Relaxed structures: Nb4N3

The amount of Ce in Nb4N3 was varied, by putting it in place of one Nb atom (4-fold site) in cells of 35, 14 and 7 atoms. In each cell the atoms and the lattice relaxed.

Ce substituting for Nb (4-fold site) in Nb4N3 (I4/mmm), 5% Ce, relaxed in r2SCAN:
{"group": "C2/m", "cell": {"a": 13.913, "b": 8.746, "c": 9.854, "beta": 134.7}, "sites": [["Ce", "2a", 0, 0, 0], ["N", "2c", 0, 0, 0.5], ["N", "4g", 0, 0.2608, 0], ["N", "4i", 0.1033, 0.5, 0.906], ["N", "4i", 0.2132, 0, 0.3195], ["N", "8j", 0.0999, 0.2502, 0.4006], ["N", "8j", 0.1996, 0.2493, 0.7972], ["Nb", "2b", 0, 0.5, 0], ["Nb", "4h", 0, 0.2552, 0.5], ["Nb", "4i", 0.0976, 0.5, 0.3978], ["Nb", "4i", 0.106, 0, 0.411], ["Nb", "4i", 0.1935, 0.5, 0.7929], ["Nb", "4i", 0.1983, 0, 0.7973], ["Nb", "8j", 0.1033, 0.2525, 0.8994], ["Nb", "8j", 0.1992, 0.2585, 0.2997]]}

Ce substituting for Nb (4-fold site) in Nb4N3 (I4/mmm), 5% Ce, relaxed in PBEsol:
{"group": "C2/m", "cell": {"a": 13.796, "b": 8.713, "c": 9.77, "beta": 134.66}, "sites": [["Ce", "2a", 0, 0, 0], ["N", "2c", 0, 0, 0.5], ["N", "4g", 0, 0.2607, 0], ["N", "4i", 0.1037, 0.5, 0.9065], ["N", "4i", 0.2136, 0, 0.3202], ["N", "8j", 0.0995, 0.2504, 0.4002], ["N", "8j", 0.1994, 0.2496, 0.798], ["Nb", "2b", 0, 0.5, 0], ["Nb", "4h", 0, 0.2491, 0.5], ["Nb", "4i", 0.0965, 0.5, 0.3963], ["Nb", "4i", 0.1057, 0, 0.4099], ["Nb", "4i", 0.1944, 0.5, 0.7932], ["Nb", "4i", 0.1977, 0, 0.7974], ["Nb", "8j", 0.1022, 0.2563, 0.8995], ["Nb", "8j", 0.1995, 0.2529, 0.3002]]}

Ce substituting for Nb (4-fold site) in Nb4N3 (I4/mmm), 5% Ce, relaxed in HSE06:
{"group": "C2/m", "cell": {"a": 13.838, "b": 8.68, "c": 9.799, "beta": 134.76}, "sites": [["Ce", "2a", 0, 0, 0], ["N", "2c", 0, 0, 0.5], ["N", "4g", 0, 0.26, 0], ["N", "4i", 0.1027, 0.5, 0.905], ["N", "4i", 0.2122, 0, 0.3181], ["N", "8j", 0.0997, 0.2502, 0.4003], ["N", "8j", 0.1996, 0.2495, 0.7968], ["Nb", "2b", 0, 0.5, 0], ["Nb", "4h", 0, 0.2553, 0.5], ["Nb", "4i", 0.0982, 0.5, 0.3984], ["Nb", "4i", 0.1056, 0, 0.4106], ["Nb", "4i", 0.1934, 0.5, 0.7929], ["Nb", "4i", 0.1985, 0, 0.797], ["Nb", "8j", 0.1041, 0.2528, 0.8999], ["Nb", "8j", 0.1994, 0.2583, 0.2998]]}

Ce substituting for Nb (4-fold site) in Nb4N3 (I4/mmm), 12.5% Ce, relaxed in r2SCAN:
14
Lattice="-2.1902 2.2397 4.4728 2.1902 -2.2397 4.4728 4.4017 4.5002 0" pbc="T T T"
N 2.206 4.495 2.249
Nb 4.366 4.49 2.206
N 0.005 2.245 2.334
Nb 2.237 2.26 2.267
Ce 2.196 0.005 4.473
Nb 0.005 2.245 4.473
Nb 4.396 2.255 4.473
N 2.197 2.373 4.473
Nb 2.206 4.495 4.473
N 2.215 6.617 4.473
N 0.005 2.245 6.611
Nb 2.237 2.26 6.679
N 2.206 4.495 6.696
Nb 4.366 4.49 6.739

Ce substituting for Nb (4-fold site) in Nb4N3 (I4/mmm), 12.5% Ce, relaxed in PBEsol:
14
Lattice="-2.1708 2.2232 4.4492 2.1708 -2.2232 4.4492 4.3654 4.4699 0" pbc="T T T"
Nb 4.341 4.449 2.166
N 2.189 4.464 2.231
N 0.006 2.229 2.319
Nb 2.207 2.255 2.283
Ce 2.177 0.006 4.449
Nb 0.006 2.229 4.449
Nb 4.359 2.241 4.449
N 2.18 2.352 4.449
Nb 2.189 4.464 4.449
N 2.197 6.576 4.449
N 0.006 2.229 6.579
Nb 2.207 2.255 6.615
Nb 4.341 4.449 6.732
N 2.189 4.464 6.667

Ce substituting for Nb (4-fold site) in Nb4N3 (I4/mmm), 12.5% Ce, relaxed in HSE06:
14
Lattice="-2.1812 2.2211 4.4308 2.1812 -2.2211 4.4308 4.3873 4.4666 0" pbc="T T T"
Nb 2.235 2.245 2.246
N 2.2 4.461 2.227
Nb 4.346 4.455 2.184
N 0.006 2.227 2.304
Ce 2.187 0.006 4.431
Nb 0.006 2.227 4.431
Nb 4.381 2.239 4.431
N 2.191 2.345 4.431
Nb 2.2 4.461 4.431
N 2.209 6.576 4.431
N 0.006 2.227 6.558
Nb 2.235 2.245 6.615
N 2.2 4.461 6.635
Nb 4.346 4.455 6.677

Ce substituting for Nb (4-fold site) in Nb4N3 (I4/mmm), 25% Ce, relaxed in r2SCAN:
7
Lattice="-4.3361 0 0 0 -4.6659 0 -2.168 -2.3329 4.6361" pbc="T T T"
Ce 0 -2.333 0
Nb -2.168 0 0
N 0 0 0
Nb -4.336 -4.666 2.193
N -2.168 -4.666 2.223
N -4.336 -2.333 2.413
Nb -2.168 -2.333 2.443

Ce substituting for Nb (4-fold site) in Nb4N3 (I4/mmm), 25% Ce, relaxed in PBEsol:
7
Lattice="-4.3102 0 0 0 -4.6186 0 -2.1551 -2.3093 4.6" pbc="T T T"
Ce 0 -2.309 0
Nb -2.155 0 0
N 0 0 0
Nb -4.31 -4.619 2.167
N -2.155 -4.619 2.204
N -4.31 -2.309 2.396
Nb -2.155 -2.309 2.433

Ce substituting for Nb (4-fold site) in Nb4N3 (I4/mmm), 25% Ce, relaxed in HSE06:
7
Lattice="-4.3113 0 0 0 -4.6282 0 -2.1557 -2.3141 4.5943" pbc="T T T"
Ce 0 -2.314 0
Nb -2.156 0 0
N 0 0 0
Nb -4.311 -4.628 2.166
N -2.156 -4.628 2.21
N -4.311 -2.314 2.385
Nb -2.156 -2.314 2.429
